Cubic BaSrMnTeO6 from first principles

This crystal was derived from Ba2MnTeO6 (Fm-3m) by replacing 50% of the Ba by Sr in an ordered pattern.

We optimised the atoms and lattice with plane-wave HSE06 in our DFT code, keeping the symmetry. For comparison we relaxed it with r2SCAN (our DFT code) and the machine-learned potential MACE-MPA-0.

Computing times, on virtual CPUs of a shared Intel Xeon server
Method | k-points | One run
HSE06 (our DFT code) | 6×6×6 | 3.8 min on 6 CPUs
r2SCAN (our DFT code) | 6×6×6 | 2.7 min on 1 CPU
TASK (GPAW) | 6×6×6 | not given
HSE12s (our DFT code) | 3×3×3 | 3.6 min on 1 CPU
MACE-MPA-0 | n/a | 1.4 s on 1 CPU
PBEsol+DMFT (w2dynamics) | 12×12×12 | not given
One run is the wall time to compute the 10-atom cell from scratch, at fixed geometry with those k-points, plus any analysis of its bands, orbitals and charges, which differs between methods. Semilocal runs correct the energies, forces and stresses of HSE12s (our DFT code) for a coarse k-mesh, and a single run's time leaves them out. DMFT's k-points and times are for primitive cells, which can have fewer atoms, and one run covers its bands and all the iterations of its loop.

Spin-orbit coupling is left out of the properties listed below, though the crystal holds Te. The formation energy's elemental references include antiferromagnetic fcc Mn. Bulk BaSrMnTeO6 was computed with parallel spins. At its relaxed geometry under PBEsol, the lower of two antiparallel starts ends about 170 meV per magnetic atom lower, so the moment, gap and stability given are not the ground state's.

The crystal is cubic (F-43m). Its primitive cell in extended XYZ format, in Å:
10
Lattice="-2.8764 -2.8764 4.0678 -2.8764 2.8764 4.0678 -5.7527 0 0" pbc="T T T"
O -4.396 -1.357 4.068
O -7.11 1.357 4.068
O -4.396 1.357 4.068
O -7.11 -1.357 4.068
O -5.753 0 2.148
O -5.753 0 5.987
Mn 0 0 0
Te -5.753 0 4.068
Sr -2.876 0 2.034
Ba -8.629 0 6.102

Property | Method and value
Band gap (eV) | HSE06 gives 2.24, r2SCAN gives 0.59
Formation energy (eV/atom) | HSE06 gives −2.154, r2SCAN gives −2.312
Spin moment per atom (μB) | HSE06 gives 0.50, r2SCAN gives 0.50
Volume per atom (Å³) | HSE06 gives 13.46, r2SCAN gives 13.46, MACE-MPA-0 gives 14.14
Bulk modulus (GPa) | MACE-MPA-0 gives 117
Harmonic-mean electron mass (m_e) | r2SCAN gives 0.331

The hybrid HSE12s in our DFT code disagrees on the band gap, giving 3.12 eV. Local-orbital WC in the program PySCF disagrees on the band gap, giving 0.00 eV. Dynamical mean-field theory (PBEsol+DMFT in w2dynamics; U = 6.8 eV and J = 0.76 eV on Mn d; a static U of 8 eV on O p and 2 eV on Te p) describes the paramagnet at 600 K. Such results depend on U and J, and a gap is typically 0.6 eV off. The paramagnet is an insulator, whose gap is set by a wide band with few states. It has a gap of about 2.3 eV and unscreened d moments of up to 4.8 μB.

At 0 K, HSE06 finds it unstable in this magnetic order.